Monoclinic MnRuBi3P from first principles

This crystal was built from MnRuAs4 (P2/m) by replacing As by P, then replacing 75% of the P by Bi in an ordered pattern. Under r2SCAN, the cell relaxed in another spin state than its last run found. The relaxed state has a net moment of 3.2 μB per cell, against 3.9, and lies 0.016 eV per cell lower. The last r2SCAN run on this cell left a force of 0.10 eV/Å, so it isn't at rest in the electronic state that this run found.

Method
Structure relaxed by r2SCAN in the program VASP. Relaxed separately: PBEsol (VASP) and the machine-learned potential MACE-MPA-0.

Computing times, on virtual CPUs of a shared Intel Xeon server
Method | k-points | One run
r2SCAN (VASP) | 7×12×6 | not given
r2SCAN (GPAW) | 7×12×6 | 10 min on 8 CPUs
PBEsol (VASP) | 7×12×6 | not given
v2-sregTM (VASP) | 7×12×6 | not given
MACE-MPA-0 | n/a | under 1 s on 1 CPU
PBEsol+DMFT (w2dynamics) | 10×6×6 | not given
One run is the wall time to compute the 6-atom cell from scratch, at fixed geometry with those k-points, plus any analysis of its bands, orbitals and charges, which differs between methods. DMFT's k-points and times are for primitive cells, which can have fewer atoms, and one run covers its bands and all the iterations of its loop.

r2SCAN tends to overstate a metal's moments. The formation energy's elemental references include antiferromagnetic fcc Mn and orthorhombic P. Bulk MnRuBi3P was computed with parallel spins. At its relaxed geometry under PBEsol, one antiparallel start ends about 90 meV per magnetic atom lower, so the moment, gap and stability given are not the ground state's. That test may not hold for r2SCAN, which finds much larger moments.

Structure
The crystal is monoclinic, Pm (No. 6), with a = 5.961 Å, b = 3.387 Å, c = 6.975 Å, β = 91.9°. Its sites are Mn 1a (0.970, 0, 0.948); Bi 1a (0.171, 0, 0.385), 1b (0.327, 1/2, 0.857), 1b (0.694, 1/2, 0.163); P 1a (0.790, 0, 0.621); Ru 1b (0.548, 1/2, 0.524).

Stability
At 0 K, MACE-MPA-0 finds it unstable, with imaginary vibration in a supercell of 12 atoms (down to 58i cm⁻¹). In r2SCAN it is unstable against its elements.

Properties
Property | Method and value
Formation energy (eV/atom) | r2SCAN gives 0.028, PBEsol gives 0.093, MACE-MPA-0 gives 0.024
Spin moment per atom (μB) | r2SCAN gives 0.66, PBEsol gives 0.35
Volume per atom (Å³) | r2SCAN gives 23.46, PBEsol gives 21.34, MACE-MPA-0 gives 23.11
Bulk modulus (GPa) | MACE-MPA-0 gives 57

It has no band gap in r2SCAN, and the states at the Fermi level are mainly Ru d, Bi p and Mn d. Dynamical mean-field theory (PBEsol+DMFT in w2dynamics; U = 6 eV and J = 0.76 eV on Mn d; U = 4.7 eV and J = 0.62 eV on Ru d; a static U of 2 eV on P p) describes the paramagnet at 600 K. Such results depend on U and J, and some true Mott insulators stay metals. The paramagnet is a metal whose carriers scatter strongly off the large moments of Mn, so no mass enhancement is given. It has unscreened d moments of up to 3.4 μB.